Relaxed structures: Ge6Si5C

One point defect at a time was put into Ge6Si5C: Si vacancy (site 1 of 5); Si-on-Ge antisite (site 5 of 6). The perfect cell has 72 atoms. Its lattice was held, and the atoms relaxed.

Ge6Si5C (Pm), relaxed in r2SCAN:
{"group": "Pm", "cell": {"a": 6.611, "b": 3.82, "c": 9.34, "beta": 90.19}, "sites": [["C", "1a", 0.6538, 0, 0.1686], ["Ge", "1a", 0.0039, 0, 0.7561], ["Ge", "1a", 0.6647, 0, 0.3864], ["Ge", "1b", 0.1756, 0.5, 0.1665], ["Ge", "1b", 0.4994, 0.5, 0.4899], ["Ge", "1b", 0.8004, 0.5, 0.1011], ["Ge", "1b", 0.823, 0.5, 0.8421], ["Si", "1a", 0.3471, 0, 0.8382], ["Si", "1a", 0.3764, 0, 0.0932], ["Si", "1a", 0.9951, 0, 0.496], ["Si", "1b", 0.1616, 0.5, 0.4185], ["Si", "1b", 0.499, 0.5, 0.7434]]}

Ge6Si5C (Pm), relaxed in PBEsol:
{"group": "Pm", "cell": {"a": 6.601, "b": 3.812, "c": 9.329, "beta": 90.15}, "sites": [["C", "1a", 0.6552, 0, 0.1684], ["Ge", "1a", 0.0044, 0, 0.7569], ["Ge", "1a", 0.6654, 0, 0.3854], ["Ge", "1b", 0.1749, 0.5, 0.1651], ["Ge", "1b", 0.4993, 0.5, 0.4893], ["Ge", "1b", 0.798, 0.5, 0.1022], ["Ge", "1b", 0.822, 0.5, 0.843], ["Si", "1a", 0.3479, 0, 0.8389], ["Si", "1a", 0.3785, 0, 0.0936], ["Si", "1a", 0.9947, 0, 0.4967], ["Si", "1b", 0.161, 0.5, 0.4178], ["Si", "1b", 0.4986, 0.5, 0.7427]]}

A neutral Si-on-Ge antisite (site 5 of 6) in Ge6Si5C (Pm), 72-atom cell, relaxed in r2SCAN:
72
Lattice="6.5953 0 9.329 0 11.4602 0 -6.6262 0 9.3509" pbc="T T T"
Ge -2.219 0.003 3.607
Ge -2.219 3.817 3.607
Ge -2.223 7.64 3.613
Si 1.063 1.91 3.906
Si 1.062 5.731 3.906
Si 1.062 9.55 3.906
Si -0.039 0 4.632
Si -0.039 3.82 4.632
Si -0.041 7.64 4.633
Si -3.324 1.91 6.948
Si 3.319 1.91 6.949
Si -3.326 5.724 6.947
Si 3.286 5.732 6.94
Si 3.286 9.548 6.94
Si -3.326 9.556 6.947
Ge 0.019 0.003 7.062
Ge 0.019 3.817 7.062
Ge 0.008 7.64 7.063
Si -4.337 0.004 7.835
Si 2.289 0.003 7.825
Si -4.337 3.816 7.835
Si 2.289 3.817 7.825
Si -4.325 7.64 7.833
Si 2.276 7.64 7.828
Ge -1.183 1.91 7.866
Si 5.428 1.91 7.854
Ge -1.185 5.725 7.866
Ge 5.428 5.727 7.854
Ge -1.185 9.555 7.866
Ge 5.428 9.553 7.854
Si -4.14 0.001 10.216
Si 2.473 -0.001 10.205
Ge 5.276 1.91 10.245
Si -4.14 3.819 10.216
Si 2.473 3.821 10.205
Si -4.138 7.64 10.216
Si 2.469 7.64 10.211
Ge -1.336 1.91 10.286
Ge -1.337 5.729 10.286
Ge 5.274 5.73 10.273
Ge 5.274 9.55 10.273
Ge -1.337 9.552 10.286
C -2.308 0 10.919
C 4.307 0.001 10.901
Ge -5.469 1.91 10.9
Ge 1.144 1.91 10.892
C -2.308 3.82 10.919
C 4.307 3.819 10.901
Ge -5.468 5.73 10.903
Ge 1.141 5.727 10.898
C -2.307 7.64 10.919
C 4.303 7.64 10.908
Ge -5.468 9.55 10.903
Ge 1.141 9.553 10.898
Ge -2.237 0.001 12.954
Ge -2.237 3.819 12.954
Ge -2.237 7.64 12.954
Si 1.046 1.91 13.246
Si 1.045 5.726 13.253
Si 1.045 9.554 13.253
Ge -3.33 1.91 13.926
Ge 3.279 1.91 13.908
Ge -3.332 5.73 13.922
Ge 3.28 5.727 13.907
Ge -3.332 9.55 13.922
Ge 3.28 9.553 13.907
Si -0.058 0.005 13.982
Si -0.058 3.815 13.982
Si -0.054 7.64 13.974
Ge -0.02 0.028 16.417
Ge -0.02 3.792 16.417
Ge 0.001 7.64 16.403

A neutral Si-on-Ge antisite (site 5 of 6) in Ge6Si5C (Pm), 72-atom cell, relaxed in PBEsol:
72
Lattice="6.5886 0 9.3207 0 11.4351 0 -6.6127 0 9.3377" pbc="T T T"
Ge -2.211 0.004 3.591
Ge -2.211 3.808 3.591
Ge -2.215 7.623 3.598
Si 1.059 1.906 3.895
Si 1.058 5.718 3.896
Si 1.058 9.528 3.896
Si -0.04 0 4.631
Si -0.04 3.811 4.631
Si -0.042 7.623 4.633
Si -3.318 1.906 6.932
Si 3.317 1.906 6.937
Si -3.32 5.711 6.931
Si 3.281 5.72 6.927
Si -3.32 9.536 6.931
Si 3.281 9.526 6.927
Ge 0.027 0.004 7.059
Ge 0.027 3.808 7.059
Ge 0.013 7.623 7.061
Si -4.323 0.004 7.831
Si 2.295 0.003 7.823
Si -4.323 3.807 7.831
Si 2.295 3.809 7.823
Si -4.308 7.623 7.829
Si 2.28 7.623 7.827
Ge -1.184 1.906 7.865
Si 5.418 1.906 7.857
Ge -1.185 5.711 7.865
Ge 5.417 5.715 7.855
Ge -1.185 9.536 7.865
Ge 5.417 9.532 7.855
Si -4.116 0.001 10.206
Si 2.485 0 10.198
Ge 5.255 1.906 10.245
Si -4.116 3.811 10.206
Si 2.485 3.812 10.198
Si -4.115 7.623 10.205
Si 2.481 7.623 10.204
Ge -1.345 1.906 10.285
Ge -1.346 5.716 10.285
Ge 5.254 5.718 10.273
Ge -1.346 9.531 10.285
Ge 5.254 9.529 10.273
C -2.29 0 10.904
C 4.313 0.003 10.886
Ge -5.462 1.906 10.872
Ge 1.142 1.906 10.869
C -2.29 3.812 10.904
C 4.313 3.809 10.886
Ge -5.46 5.718 10.875
Ge 1.139 5.715 10.874
C -2.29 7.623 10.903
C 4.309 7.623 10.894
Ge -5.46 9.529 10.875
Ge 1.139 9.532 10.874
Ge -2.225 0.001 12.929
Ge -2.225 3.811 12.929
Ge -2.225 7.623 12.928
Si 1.045 1.906 13.227
Si 1.044 5.713 13.234
Si 1.044 9.534 13.234
Ge -3.321 1.906 13.904
Ge 3.278 1.906 13.888
Ge -3.323 5.718 13.9
Ge 3.279 5.714 13.886
Ge -3.323 9.529 13.9
Ge 3.279 9.533 13.886
Si -0.057 0.005 13.972
Si -0.057 3.807 13.972
Si -0.052 7.623 13.964
Ge -0.011 0.03 16.406
Ge -0.011 3.782 16.406
Ge 0.012 7.623 16.391
